Relaxed structures: Cu2CdSnSe4

Biaxial strain was applied to Cu2CdSnSe4 in the (001) plane. Positive strain is tensile. The atoms and the rest of the lattice relaxed, so that the only stress is the imposed one.

Cu2CdSnSe4 (I-42m), -0.5% biaxial strain in the (001) plane, relaxed in PBEsol (Quantum ESPRESSO) (doubtful):
{"group": "I-42m", "cell": {"a": 5.773, "c": 11.473}, "sites": [["Cd", "2a", 0, 0, 0], ["Cu", "4d", 0, 0.5, 0.25], ["Se", "8i", 0.2461, 0.2461, 0.3579], ["Sn", "2b", 0, 0, 0.5]]}

Cu2CdSnSe4 (I-42m), -0.5% biaxial strain in the (001) plane, relaxed in r2SCAN (VASP):
{"group": "I-42m", "cell": {"a": 5.825, "c": 11.548}, "sites": [["Cd", "2a", 0, 0, 0], ["Cu", "4d", 0, 0.5, 0.25], ["Se", "8i", 0.2439, 0.2439, 0.3598], ["Sn", "2b", 0, 0, 0.5]]}

Cu2CdSnSe4 (I-42m), -0.5% biaxial strain in the (001) plane, relaxed in LDA (CP2K):
{"group": "I-42m", "cell": {"a": 5.729, "c": 11.409}, "sites": [["Cd", "2a", 0, 0, 0], ["Cu", "4d", 0, 0.5, 0.25], ["Se", "8i", 0.2453, 0.2453, 0.3586], ["Sn", "2b", 0, 0, 0.5]]}

Cu2CdSnSe4 (I-42m), +0.5% biaxial strain in the (001) plane, relaxed in PBEsol (Quantum ESPRESSO) (doubtful):
{"group": "I-42m", "cell": {"a": 5.831, "c": 11.315}, "sites": [["Cd", "2a", 0, 0, 0], ["Cu", "4d", 0, 0.5, 0.25], ["Se", "8i", 0.2458, 0.2458, 0.3575], ["Sn", "2b", 0, 0, 0.5]]}

Cu2CdSnSe4 (I-42m), +0.5% biaxial strain in the (001) plane, relaxed in r2SCAN (VASP):
{"group": "I-42m", "cell": {"a": 5.884, "c": 11.393}, "sites": [["Cd", "2a", 0, 0, 0], ["Cu", "4d", 0, 0.5, 0.25], ["Se", "8i", 0.2436, 0.2436, 0.3594], ["Sn", "2b", 0, 0, 0.5]]}

Cu2CdSnSe4 (I-42m), +0.5% biaxial strain in the (001) plane, relaxed in LDA (CP2K):
{"group": "I-42m", "cell": {"a": 5.787, "c": 11.257}, "sites": [["Cd", "2a", 0, 0, 0], ["Cu", "4d", 0, 0.5, 0.25], ["Se", "8i", 0.245, 0.245, 0.3581], ["Sn", "2b", 0, 0, 0.5]]}

Cu2CdSnSe4 (I-42m), +1% biaxial strain in the (001) plane, relaxed in PBEsol (Quantum ESPRESSO) (doubtful):
{"group": "I-42m", "cell": {"a": 5.86, "c": 11.241}, "sites": [["Cd", "2a", 0, 0, 0], ["Cu", "4d", 0, 0.5, 0.25], ["Se", "8i", 0.2457, 0.2457, 0.3573], ["Sn", "2b", 0, 0, 0.5]]}

Cu2CdSnSe4 (I-42m), +1% biaxial strain in the (001) plane, relaxed in r2SCAN (VASP):
{"group": "I-42m", "cell": {"a": 5.913, "c": 11.315}, "sites": [["Cd", "2a", 0, 0, 0], ["Cu", "4d", 0, 0.5, 0.25], ["Se", "8i", 0.2434, 0.2434, 0.3592], ["Sn", "2b", 0, 0, 0.5]]}

Cu2CdSnSe4 (I-42m), +1% biaxial strain in the (001) plane, relaxed in LDA (CP2K):
{"group": "I-42m", "cell": {"a": 5.815, "c": 11.182}, "sites": [["Cd", "2a", 0, 0, 0], ["Cu", "4d", 0, 0.5, 0.25], ["Se", "8i", 0.2449, 0.2449, 0.3579], ["Sn", "2b", 0, 0, 0.5]]}

Cu2CdSnSe4 (I-42m), +1% biaxial strain in the (001) plane, other dimensions held, relaxed in PBEsol (Quantum ESPRESSO) (doubtful):
{"group": "I-42m", "cell": {"a": 5.86, "c": 11.389}, "sites": [["Cd", "2a", 0, 0, 0], ["Cu", "4d", 0, 0.5, 0.25], ["Se", "8i", 0.2456, 0.2456, 0.3577], ["Sn", "2b", 0, 0, 0.5]]}

Cu2CdSnSe4 (I-42m), +1% biaxial strain in the (001) plane, other dimensions held, relaxed in LDA (CP2K):
{"group": "I-42m", "cell": {"a": 5.815, "c": 11.333}, "sites": [["Cd", "2a", 0, 0, 0], ["Cu", "4d", 0, 0.5, 0.25], ["Se", "8i", 0.2448, 0.2448, 0.3583], ["Sn", "2b", 0, 0, 0.5]]}
